Crystal record: BaCdOSe (Pm)

This crystal was derived from BaHgOS (Pm; itself made from BaCdO2 by substitution) by replacing S by Se, then replacing Hg by Cd.

We optimised the atoms and lattice with plane-wave PBE, keeping the symmetry. We then ran the hybrid HSE06 and r2SCAN on the result. For comparison we relaxed it with the machine-learned potential SevenNet-l3i5.

Computing times, on virtual CPUs of a shared Intel Xeon (Granite Rapids) server
Method | k-points | One run
PBE | 4×7×2 | 2.3 min on 1 CPU
r2SCAN | 4×7×2 | 3.1 min on 1 CPU
HSE06 | 2×4×1 | 6.1 min on 2 CPUs
SevenNet-l3i5 | n/a | under 1 s on 1 CPU
One run is the wall time to compute the 16-atom cell from scratch, at fixed geometry with those k-points, plus any analysis of its bands, orbitals and charges, which differs between methods.

A machine-learned potential finds that this structure, once disturbed, distorts and gains at least 26 meV per atom.

Monoclinic, Pm (No. 6), with a = 7.160 Å, b = 3.919 Å, c = 14.298 Å, β = 96.1°
O 1b (0.684, 1/2, 0.0062), 1a (0.525, 0, 0.7832), 1b (0.039, 1/2, 0.2750), 1a (0.990, 0, 0.7287)
Se 1a (0.737, 0, 0.4841), 1b (0.300, 1/2, 0.5483), 1a (0.177, 0, 0.9892), 1b (0.535, 1/2, 0.2376)
Ba 1a (0.861, 0, 0.1556), 1b (0.229, 1/2, 0.7950), 1a (0.277, 0, 0.3509), 1b (0.706, 1/2, 0.6951)
Cd 1b (0.391, 1/2, 0.0633), 1b (0.831, 1/2, 0.3759), 1a (0.644, 0, 0.9260), 1a (0.075, 0, 0.5858)

Property | Method and value
Band gap (eV) | PBE gives 0.38, HSE06 gives 1.20, r2SCAN gives 0.72
Formation energy (eV/atom) | PBE gives −1.526, SevenNet-l3i5 gives −1.527
Volume per atom (Å³) | PBE gives 24.94, SevenNet-l3i5 gives 24.85
Harmonic-mean electron mass (m_e) | PBE gives 0.249, r2SCAN gives 0.317
Harmonic-mean hole mass (m_e) | PBE gives 0.36, r2SCAN gives 0.45

In PBE the valence edge is mainly Se p.

At 0 K, SevenNet-l3i5 finds a vibration that is very soft or unstable.